Au2Zn3Ga3 (R32)

This crystal was modelled from Ag2Zn3Al3 (R32) by replacing Al by Ga, then replacing Ag by Au.

Structure relaxed by PBEsol in the program VASP. Relaxed separately: the hybrid HSE06 (our DFT code), the machine-learned potential PET-OMAD-S and r2SCAN (our DFT code).

Computing times, on virtual CPUs of a shared AMD EPYC server
Method | k-points | One run
PBEsol (VASP) | 7×7×7 | not given
r2SCAN (our DFT code) | 7×7×7 | 39 s on 1 CPU
HSE06 (our DFT code) | 6×6×6 | 68 s on 4 CPUs
PET-OMAD-S | n/a | under 1 s on 1 CPU
One run is the wall time to compute the 8-atom cell from scratch, at fixed geometry with those k-points, plus any analysis of its bands, orbitals and charges, which differs between methods.

HSE06 tends to make a metal's bands too wide and its moments too large, so a GGA is often nearer to measurement. The density of states is a broadened average over interpolated bands, and can be 20% or more from the value at the Fermi level itself.

Formation energy (eV/atom): PBEsol gives −0.140, HSE06 gives −0.148, PET-OMAD-S gives −0.146, r2SCAN gives −0.092
Volume per atom (Å³): PBEsol gives 15.70, HSE06 gives 16.25, PET-OMAD-S gives 15.69, r2SCAN gives 15.92
Bulk modulus (GPa): PET-OMAD-S gives 98, r2SCAN gives 104
Density of states at E_F (states/eV per atom): PBEsol gives 0.19, HSE06 gives 0.13, r2SCAN gives 0.18
Highest phonon at Γ (cm⁻¹): PET-OMAD-S gives 257, r2SCAN gives 259

It has no band gap in PBEsol. It has none in HSE06 either.

At 0 K, PBEsol in our DFT code finds no imaginary vibration at the zone centre.

Trigonal, R32 (No. 155, hexagonal axes), with a = 7.088 Å, c = 8.658 Å
Ga 9e (0, 0.7469, 1/2)
Zn 9d (0, 0.2457, 0)
Au 6c (0, 0, 0.251)